Relaxed structures: AgGaO2

In AgGaO2, every Ag atom was replaced by Li or Na. Each began in the structure of AgGaO2, and the atoms and the lattice relaxed within its symmetry.

AgGaO2 (R-3m), relaxed in LDA (Quantum ESPRESSO):
{"group": "R-3m", "cell": {"a": 2.944, "c": 18.301}, "sites": [["Ag", "3a", 0, 0, 0], ["Ga", "3b", 0, 0, 0.5], ["O", "6c", 0, 0, 0.1122]]}

AgGaO2 (R-3m), relaxed in MS2 (VASP):
{"group": "R-3m", "cell": {"a": 2.975, "c": 18.618}, "sites": [["Ag", "3a", 0, 0, 0], ["Ga", "3b", 0, 0, 0.5], ["O", "6c", 0, 0, 0.1125]]}

AgGaO2 (R-3m), relaxed in optB88-vdW (SIESTA):
{"group": "R-3m", "cell": {"a": 3.036, "c": 18.871}, "sites": [["Ag", "3a", 0, 0, 0], ["Ga", "3b", 0, 0, 0.5], ["O", "6c", 0, 0, 0.1126]]}

LiGaO2 (R-3m), unstable to distortion according to a learned potential, relaxed in HSE06 (VASP):
{"group": "R-3m", "cell": {"a": 2.99, "c": 16.676}, "sites": [["Ga", "3b", 0, 0, 0.5], ["Li", "3a", 0, 0, 0], ["O", "6c", 0, 0, 0.1053]]}

LiGaO2 (R-3m), unstable to distortion according to a learned potential, relaxed in PBEsol (VASP):
{"group": "R-3m", "cell": {"a": 2.992, "c": 16.768}, "sites": [["Ga", "3b", 0, 0, 0.5], ["Li", "3a", 0, 0, 0], ["O", "6c", 0, 0, 0.1052]]}

LiGaO2 (R-3m), unstable to distortion according to a learned potential, relaxed in r2SCAN (VASP):
{"group": "R-3m", "cell": {"a": 2.991, "c": 16.748}, "sites": [["Ga", "3b", 0, 0, 0.5], ["Li", "3a", 0, 0, 0], ["O", "6c", 0, 0, 0.1054]]}

LiGaO2 (R-3m), unstable to distortion according to a learned potential, relaxed in LDA (Quantum ESPRESSO):
{"group": "R-3m", "cell": {"a": 2.953, "c": 16.518}, "sites": [["Ga", "3b", 0, 0, 0.5], ["Li", "3a", 0, 0, 0], ["O", "6c", 0, 0, 0.1052]]}

LiGaO2 (R-3m), unstable to distortion according to a learned potential, relaxed in MS2 (VASP):
{"group": "R-3m", "cell": {"a": 2.979, "c": 16.727}, "sites": [["Ga", "3b", 0, 0, 0.5], ["Li", "3a", 0, 0, 0], ["O", "6c", 0, 0, 0.105]]}

LiGaO2 (R-3m), unstable to distortion according to a learned potential, relaxed in optB88-vdW (SIESTA):
{"group": "R-3m", "cell": {"a": 3.035, "c": 17.0}, "sites": [["Ga", "3b", 0, 0, 0.5], ["Li", "3a", 0, 0, 0], ["O", "6c", 0, 0, 0.1051]]}

NaGaO2 (R-3m), unstable to distortion according to a learned potential, relaxed in HSE06 (VASP):
{"group": "R-3m", "cell": {"a": 3.02, "c": 18.631}, "sites": [["Ga", "3b", 0, 0, 0.5], ["Na", "3a", 0, 0, 0], ["O", "6c", 0, 0, 0.1121]]}

NaGaO2 (R-3m), unstable to distortion according to a learned potential, relaxed in PBEsol (VASP):
{"group": "R-3m", "cell": {"a": 3.027, "c": 18.696}, "sites": [["Ga", "3b", 0, 0, 0.5], ["Na", "3a", 0, 0, 0], ["O", "6c", 0, 0, 0.1121]]}

NaGaO2 (R-3m), unstable to distortion according to a learned potential, relaxed in r2SCAN (VASP):
{"group": "R-3m", "cell": {"a": 3.02, "c": 18.663}, "sites": [["Ga", "3b", 0, 0, 0.5], ["Na", "3a", 0, 0, 0], ["O", "6c", 0, 0, 0.112]]}

NaGaO2 (R-3m), unstable to distortion according to a learned potential, relaxed in LDA (Quantum ESPRESSO):
{"group": "R-3m", "cell": {"a": 2.983, "c": 18.411}, "sites": [["Ga", "3b", 0, 0, 0.5], ["Na", "3a", 0, 0, 0], ["O", "6c", 0, 0, 0.112]]}

NaGaO2 (R-3m), unstable to distortion according to a learned potential, relaxed in MS2 (VASP):
{"group": "R-3m", "cell": {"a": 3.014, "c": 18.686}, "sites": [["Ga", "3b", 0, 0, 0.5], ["Na", "3a", 0, 0, 0], ["O", "6c", 0, 0, 0.112]]}

NaGaO2 (R-3m), unstable to distortion according to a learned potential, relaxed in optB88-vdW (SIESTA):
{"group": "R-3m", "cell": {"a": 3.071, "c": 18.894}, "sites": [["Ga", "3b", 0, 0, 0.5], ["Na", "3a", 0, 0, 0], ["O", "6c", 0, 0, 0.1117]]}

NaGaO2 (R-3m), held on the lattice of AgGaO2, relaxed in HSE06 (VASP):
{"group": "R-3m", "cell": {"a": 3.002, "c": 18.572}, "sites": [["Ga", "3b", 0, 0, 0.5], ["Na", "3a", 0, 0, 0], ["O", "6c", 0, 0, 0.1118]]}

NaGaO2 (R-3m), held on the lattice of AgGaO2, relaxed in PBEsol (VASP):
{"group": "R-3m", "cell": {"a": 2.988, "c": 18.516}, "sites": [["Ga", "3b", 0, 0, 0.5], ["Na", "3a", 0, 0, 0], ["O", "6c", 0, 0, 0.1115]]}

NaGaO2 (R-3m), held on the lattice of AgGaO2, relaxed in r2SCAN (VASP):
{"group": "R-3m", "cell": {"a": 2.991, "c": 18.634}, "sites": [["Ga", "3b", 0, 0, 0.5], ["Na", "3a", 0, 0, 0], ["O", "6c", 0, 0, 0.1116]]}

NaGaO2 (R-3m), held on the lattice of AgGaO2, relaxed in LDA (Quantum ESPRESSO):
{"group": "R-3m", "cell": {"a": 2.944, "c": 18.3}, "sites": [["Ga", "3b", 0, 0, 0.5], ["Na", "3a", 0, 0, 0], ["O", "6c", 0, 0, 0.1114]]}

NaGaO2 (R-3m), held on the lattice of AgGaO2, relaxed in MS2 (VASP):
{"group": "R-3m", "cell": {"a": 2.975, "c": 18.619}, "sites": [["Ga", "3b", 0, 0, 0.5], ["Na", "3a", 0, 0, 0], ["O", "6c", 0, 0, 0.1115]]}

NaGaO2 (R-3m), held on the lattice of AgGaO2, relaxed in optB88-vdW (SIESTA):
{"group": "R-3m", "cell": {"a": 3.036, "c": 18.872}, "sites": [["Ga", "3b", 0, 0, 0.5], ["Na", "3a", 0, 0, 0], ["O", "6c", 0, 0, 0.1113]]}
